Crystal record: TiRhGe (P63/mmc)

The starting structure is a calculated one from the Open Quantum Materials Database.

Method
Our DFT code relaxed the cell in r2SCAN, with our DFT code's soft PAW datasets, plane waves to 500 eV, Gaussian smearing of 0.1 eV. A copy was also relaxed with the hybrid HSE06 (our DFT code).

Computing times, on virtual CPUs of a shared AMD EPYC server
Method | k-points | One run
r2SCAN (our DFT code) | 9×9×7 | 26 s on 1 CPU
r2SCAN+D3(BJ) (our DFT code) | 9×9×7 | 14 s on 1 CPU
OFR2 (VASP) | 9×9×7 | not given
HSE06 (our DFT code) | 7×7×6 | 24 s on 4 CPUs
One run is the wall time to compute the 6-atom cell from scratch, at fixed geometry with those k-points, plus any analysis of its bands, orbitals and charges, which differs between methods.

The plasma energy is the unscreened one, from the bands' slopes on the Fermi surface, which was sampled on a fine grid of its own, and not on the k-mesh. It is not the plasmon's energy, which is shifted by transitions between bands. Among metals that have been measured, Drude fits to optical data mostly come within 10% of such values for simple and noble metals. They are up to about 40% lower for transition metals and their compounds, and lower still for strongly correlated ones. The mean over directions is a root mean square, and can be far from the value in any one direction: here the values in the basal plane and along c differ by a factor of up to 2.0. The resistivity is only the part that phonons cause in a perfect, ordered crystal, by the Boltzmann equation with harmonic phonons and no thermal expansion. In tests, half of 74 compounds measured 1.1 to 2 times r2SCAN's value, or 1.2 to 2.1 times PBEsol's, in part from their defects. A quarter measured more, carbides often several times as much, and a few about a third less than was computed. The mean over directions is the inverse of the mean conductivity, and is near a polycrystal's value. HSE06 tends to make a metal's bands too wide and its moments too large, so a GGA is often nearer to measurement.

Structure
The crystal is hexagonal (P63/mmc). Its primitive cell in fractional coordinates:
a, b, c = 4.327, 4.327, 5.411 Å; α, β, γ = 90°, 90°, 120°
Ti 0 0 0
Ti 0 0 0.5
Ge 0.3333 0.6667 0.75
Ge 0.6667 0.3333 0.25
Rh 0.3333 0.6667 0.25
Rh 0.6667 0.3333 0.75

Stability
At 0 K, r2SCAN finds no imaginary vibration in a supercell of 192 atoms.

Properties
Formation energy (eV/atom): r2SCAN gives −0.777, HSE06 gives −0.901
Volume per atom (Å³): r2SCAN gives 14.62, HSE06 gives 14.41
Resistivity from phonons at 300 K (mean over directions), in μΩ cm: r2SCAN gives 21.7
Drude plasma energy (mean over directions), in eV: r2SCAN gives 5.82

It has no band gap in r2SCAN, and the states at the Fermi level are mainly Ti d and Rh d. It has none in HSE06 either.